Crystal record: Sn4Pb2S3Te3 (P3m1)

This crystal was derived from Sn4Ge2S3Te3 (P3m1; itself made from Sn2GeTe3 by substitution) by replacing Ge by Pb.

How was it computed?
VASP relaxed the cell in r2SCAN, with PBE PAW potentials (S, Sn_d, Te, Pb_d), a 500 eV cutoff, Gaussian smearing of 0.1 eV. That geometry also served for the hybrid HSE06 (VASP). A copy was also relaxed with PBEsol (VASP).

Computing times, on virtual CPUs of a shared Intel Xeon server
Method | k-points | One run
r2SCAN (VASP) | 9×9×2 | not given
r2SCAN (GPAW) | 9×9×2 | 11 min on 8 CPUs
PBEsol (VASP) | 9×9×2 | not given
mBEEF (VASP) | 9×9×2 | not given
PBEsol0 (VASP) | 5×5×1 | not given
HSE06 (VASP) | 8×8×2 | not given
One run is the wall time to compute the 12-atom cell from scratch, at fixed geometry with those k-points, plus any analysis of its bands, orbitals and charges, which differs between methods. HSE06 (VASP) takes its exact exchange from every second k-point along each axis.

Spin-orbit coupling is left out of the properties listed below, though the crystal holds Pb and Te. The formation energy's elemental references include the S8 molecule.

Where are the atoms?
Trigonal, P3m1 (No. 156), with a = 4.348 Å, c = 21.221 Å
S 1b (1/3, 2/3, 0.1645), 1c (2/3, 1/3, 0.3221), 1a (0, 0, 0.0168)
Pb 1a (0, 0, 0.2410), 1a (0, 0, 0.7573)
Sn 1b (1/3, 2/3, 0.3921), 1c (2/3, 1/3, 0.0892), 1b (1/3, 2/3, 0.9430), 1c (2/3, 1/3, 0.5723)
Te 1b (1/3, 2/3, 0.6632), 1c (2/3, 1/3, 0.8545), 1a (0, 0, 0.4839)

What does the calculation predict?
Property | Method and value
Band gap (eV) | r2SCAN gives 0.18, HSE06 gives 0.29, PBEsol gives 0.03
Formation energy (eV/atom) | r2SCAN gives −0.392, PBEsol gives −0.383
Volume per atom (Å³) | r2SCAN gives 28.95, PBEsol gives 27.83

The r2SCAN gap is so narrow that the bands may be crossed or inverted.

What is known of its stability?
At 0 K, the machine-learned potential PET-OMat-S finds it unstable, with imaginary vibration at the zone centre (down to 52i cm⁻¹).